Relaxed structures: TiO2

Biaxial strain was applied to TiO2 in the (010) plane. Positive strain is tensile. The atoms and the rest of the lattice relaxed, so that the only stress is the imposed one.

TiO2 (Pbca), -0.8% biaxial strain in the (010) plane, relaxed in PBE (Quantum ESPRESSO):
{"group": "Pbca", "cell": {"a": 5.124, "b": 9.325, "c": 5.452}, "sites": [["O", "8c", 0.0359, 0.7304, 0.8893], ["O", "8c", 0.1838, 0.5107, 0.6494], ["Ti", "8c", 0.1378, 0.1289, 0.9096]]}

TiO2 (Pbca), +0.8% biaxial strain in the (010) plane, relaxed in PBE (Quantum ESPRESSO):
{"group": "Pbca", "cell": {"a": 5.207, "b": 9.171, "c": 5.54}, "sites": [["O", "8c", 0.0355, 0.7292, 0.8937], ["O", "8c", 0.182, 0.5099, 0.6475], ["Ti", "8c", 0.1387, 0.1291, 0.906]]}

TiO2 (Pbca), +1.6% biaxial strain in the (010) plane, relaxed in PBE (Quantum ESPRESSO):
{"group": "Pbca", "cell": {"a": 5.248, "b": 9.097, "c": 5.584}, "sites": [["O", "8c", 0.0355, 0.7286, 0.8957], ["O", "8c", 0.1811, 0.5096, 0.6464], ["Ti", "8c", 0.1387, 0.1293, 0.9051]]}

TiO2 (Pbca), +1.6% biaxial strain in the (010) plane, other dimensions held, relaxed in PBE (Quantum ESPRESSO):
{"group": "Pbca", "cell": {"a": 5.248, "b": 9.247, "c": 5.584}, "sites": [["O", "8c", 0.0366, 0.7289, 0.895], ["O", "8c", 0.1796, 0.5104, 0.6468], ["Ti", "8c", 0.1357, 0.1294, 0.9103]]}
